Relaxed structures: PtPd2

A uniaxial stress strained PtPd2 along [001]. Positive strain is tensile. The atoms and the rest of the lattice relaxed, so that the only stress is the imposed one.

PtPd2 (Cmcm), relaxed in r2SCAN+SOC (our DFT code):
{"group": "Cmcm", "cell": {"a": 3.943, "b": 11.734, "c": 3.894}, "sites": [["Pd", "4c", 0, 0.0838, 0.25], ["Pd", "4c", 0, 0.2513, 0.75], ["Pt", "4c", 0, 0.4175, 0.25]]}

PtPd2 (Cmcm), relaxed in rev-vdW-DF2 (CP2K):
{"group": "Cmcm", "cell": {"a": 3.954, "b": 11.773, "c": 3.913}, "sites": [["Pd", "4c", 0, 0.084, 0.25], ["Pd", "4c", 0, 0.2512, 0.75], ["Pt", "4c", 0, 0.4175, 0.25]]}

PtPd2 (Cmcm), -1.5% uniaxial strain along [001], relaxed in r2SCAN (our DFT code):
{"group": "Cmcm", "cell": {"a": 3.968, "b": 11.834, "c": 3.829}, "sites": [["Pd", "4c", 0, 0.0844, 0.25], ["Pd", "4c", 0, 0.2521, 0.75], ["Pt", "4c", 0, 0.4178, 0.25]]}

PtPd2 (Cmcm), -1.5% uniaxial strain along [001], relaxed in PBEsol (our DFT code):
{"group": "Cmcm", "cell": {"a": 3.927, "b": 11.735, "c": 3.813}, "sites": [["Pd", "4c", 0, 0.0841, 0.25], ["Pd", "4c", 0, 0.2514, 0.75], ["Pt", "4c", 0, 0.4174, 0.25]]}

PtPd2 (Cmcm), -1.5% uniaxial strain along [001], relaxed in r2SCAN-L (VASP):
{"group": "Cmcm", "cell": {"a": 3.996, "b": 11.917, "c": 3.869}, "sites": [["Pd", "4c", 0, 0.0843, 0.25], ["Pd", "4c", 0, 0.2518, 0.75], ["Pt", "4c", 0, 0.4176, 0.25]]}

PtPd2 (Cmcm), -1.5% uniaxial strain along [001], relaxed in rev-vdW-DF2 (CP2K):
{"group": "Cmcm", "cell": {"a": 3.977, "b": 11.863, "c": 3.855}, "sites": [["Pd", "4c", 0, 0.0841, 0.25], ["Pd", "4c", 0, 0.2514, 0.75], ["Pt", "4c", 0, 0.4176, 0.25]]}

PtPd2 (Cmcm), -3% uniaxial strain along [001], relaxed in r2SCAN (our DFT code):
{"group": "Cmcm", "cell": {"a": 3.993, "b": 11.937, "c": 3.771}, "sites": [["Pd", "4c", 0, 0.0846, 0.25], ["Pd", "4c", 0, 0.2524, 0.75], ["Pt", "4c", 0, 0.418, 0.25]]}

PtPd2 (Cmcm), -3% uniaxial strain along [001], relaxed in PBEsol (our DFT code):
{"group": "Cmcm", "cell": {"a": 3.953, "b": 11.826, "c": 3.755}, "sites": [["Pd", "4c", 0, 0.0842, 0.25], ["Pd", "4c", 0, 0.2517, 0.75], ["Pt", "4c", 0, 0.4176, 0.25]]}

PtPd2 (Cmcm), -3% uniaxial strain along [001], relaxed in r2SCAN-L (VASP):
{"group": "Cmcm", "cell": {"a": 4.021, "b": 12.019, "c": 3.81}, "sites": [["Pd", "4c", 0, 0.0845, 0.25], ["Pd", "4c", 0, 0.2521, 0.75], ["Pt", "4c", 0, 0.4177, 0.25]]}

PtPd2 (Cmcm), -3% uniaxial strain along [001], relaxed in rev-vdW-DF2 (CP2K):
{"group": "Cmcm", "cell": {"a": 4.002, "b": 11.956, "c": 3.796}, "sites": [["Pd", "4c", 0, 0.0842, 0.25], ["Pd", "4c", 0, 0.2517, 0.75], ["Pt", "4c", 0, 0.4177, 0.25]]}

PtPd2 (Cmcm), -4.5% uniaxial strain along [001], relaxed in r2SCAN (our DFT code):
{"group": "Cmcm", "cell": {"a": 4.02, "b": 12.047, "c": 3.712}, "sites": [["Pd", "4c", 0, 0.0848, 0.25], ["Pd", "4c", 0, 0.2529, 0.75], ["Pt", "4c", 0, 0.4182, 0.25]]}

PtPd2 (Cmcm), -4.5% uniaxial strain along [001], relaxed in PBEsol (our DFT code):
{"group": "Cmcm", "cell": {"a": 3.981, "b": 11.923, "c": 3.696}, "sites": [["Pd", "4c", 0, 0.0844, 0.25], ["Pd", "4c", 0, 0.252, 0.75], ["Pt", "4c", 0, 0.4177, 0.25]]}

PtPd2 (Cmcm), -4.5% uniaxial strain along [001], relaxed in r2SCAN+SOC (our DFT code):
{"group": "Cmcm", "cell": {"a": 4.016, "b": 12.029, "c": 3.719}, "sites": [["Pd", "4c", 0, 0.0843, 0.25], ["Pd", "4c", 0, 0.2523, 0.75], ["Pt", "4c", 0, 0.418, 0.25]]}

PtPd2 (Cmcm), -4.5% uniaxial strain along [001], relaxed in r2SCAN-L (VASP):
{"group": "Cmcm", "cell": {"a": 4.049, "b": 12.126, "c": 3.751}, "sites": [["Pd", "4c", 0, 0.0847, 0.25], ["Pd", "4c", 0, 0.2525, 0.75], ["Pt", "4c", 0, 0.4179, 0.25]]}

PtPd2 (Cmcm), -4.5% uniaxial strain along [001], relaxed in HSE06 (our DFT code):
{"group": "Cmcm", "cell": {"a": 4.003, "b": 12.083, "c": 3.72}, "sites": [["Pd", "4c", 0, 0.0849, 0.25], ["Pd", "4c", 0, 0.2541, 0.75], ["Pt", "4c", 0, 0.419, 0.25]]}

PtPd2 (Cmcm), -4.5% uniaxial strain along [001], relaxed in rev-vdW-DF2 (CP2K):
{"group": "Cmcm", "cell": {"a": 4.03, "b": 12.057, "c": 3.737}, "sites": [["Pd", "4c", 0, 0.0843, 0.25], ["Pd", "4c", 0, 0.252, 0.75], ["Pt", "4c", 0, 0.4178, 0.25]]}

PtPd2 (Cmcm), -4.5% uniaxial strain along [001], other dimensions held, relaxed in r2SCAN (our DFT code):
{"group": "Cmcm", "cell": {"a": 3.947, "b": 11.735, "c": 3.712}, "sites": [["Pd", "4c", 0, 0.0846, 0.25], ["Pd", "4c", 0, 0.252, 0.75], ["Pt", "4c", 0, 0.4175, 0.25]]}

PtPd2 (Cmcm), -4.5% uniaxial strain along [001], other dimensions held, relaxed in PBEsol (our DFT code):
{"group": "Cmcm", "cell": {"a": 3.905, "b": 11.647, "c": 3.696}, "sites": [["Pd", "4c", 0, 0.0843, 0.25], ["Pd", "4c", 0, 0.2514, 0.75], ["Pt", "4c", 0, 0.4172, 0.25]]}

PtPd2 (Cmcm), -4.5% uniaxial strain along [001], other dimensions held, relaxed in r2SCAN-L (VASP):
{"group": "Cmcm", "cell": {"a": 3.973, "b": 11.821, "c": 3.751}, "sites": [["Pd", "4c", 0, 0.0845, 0.25], ["Pd", "4c", 0, 0.2517, 0.75], ["Pt", "4c", 0, 0.4173, 0.25]]}

PtPd2 (Cmcm), -4.5% uniaxial strain along [001], other dimensions held, relaxed in rev-vdW-DF2 (CP2K):
{"group": "Cmcm", "cell": {"a": 3.954, "b": 11.774, "c": 3.737}, "sites": [["Pd", "4c", 0, 0.0843, 0.25], ["Pd", "4c", 0, 0.2514, 0.75], ["Pt", "4c", 0, 0.4173, 0.25]]}
